Orthorhombic Hf2ZrTi3Ge2Si from first principles

Hf2ZrTi3Ge2Si was modelled from Zr3Ti3Ge2Si (P-62m) by replacing 66.7% of the Zr by Nb in an ordered pattern, then replacing Nb by Hf.

How was it computed?
VASP relaxed the cell in r2SCAN, with PBE PAW potentials (Si, Ti_sv, Ge_d, Zr_sv, Hf_pv), a 500 eV cutoff, Gaussian smearing of 0.1 eV. A copy was also relaxed with PBEsol (GPAW) and the machine-learned potential MACE-MPA-0.

Computing times, on virtual CPUs of a shared Intel Xeon server
Method | k-points | One run
r2SCAN (VASP) | 6×6×10 | not given
PBEsol (GPAW) | 6×6×10 | 2.8 min on 4 CPUs
MACE-MPA-0 | n/a | under 1 s on 1 CPU
One run is the wall time to compute the 9-atom cell from scratch, at fixed geometry with those k-points, plus any analysis of its bands, orbitals and charges, which differs between methods.

Optical values are for the mean permittivity over polarisations, from direct transitions, broadened by 0.1 eV or more, and lack excitons, local fields and phonons. They have a k-mesh of their own (8×8×14), which can leave them a few per cent off. Free electrons have Gaussian fillings of 0.2 eV here, and an assumed damping of 0.1 eV. In tests on known metals, the reflectance of orange or red light was typically 5 points off, but up to 30 in coloured ones such as copper and gold. In tests on known crystals, the index and extinction at 193 nm were typically 0.1 off, and at times 0.6. The density of states is a broadened average over interpolated bands, and can be 20% or more from the value at the Fermi level itself.

Where are the atoms?
The crystal is orthorhombic (Amm2). Its primitive cell in POSCAR format:
Hf2ZrTi3Ge2Si
1.0
0 -3.5065 -6.0863
0 7.013 0
3.7129 0 0
Si Ti Ge Hf Zr
1 3 2 2 1
Direct
0 0.9979 0
0.7564 0.9999 0.5
0.2436 0.2436 0.5
0 0.7549 0.5
0.336 0.6687 0.5
0.664 0.3327 0.5
0.4027 0.0005 0
0.5973 0.5978 0
0 0.4041 0

What does the calculation predict?
Property | r2SCAN | PBEsol | MACE-MPA-0
Formation energy (eV/atom) | −0.812 | −0.808 | −0.765
Volume per atom (Å³) | 17.61 | 17.26 | 17.58
Reflectance at 589 nm (%) | 54.1 | 46.8 | n/a
Refractive index at 589 nm | 2.76 | 2.60 | n/a
Extinction coefficient at 193 nm | 2.07 | 2.13 | n/a
Bulk modulus (GPa) | n/a | n/a | 150
Density of states at E_F (states/eV per atom) | 0.50 | 0.53 | n/a

It has no band gap in r2SCAN, and the states at the Fermi level are mainly Ti d and Hf d.

What is known of its stability?
At 0 K, MACE-MPA-0 finds no imaginary vibration in a supercell of 18 atoms.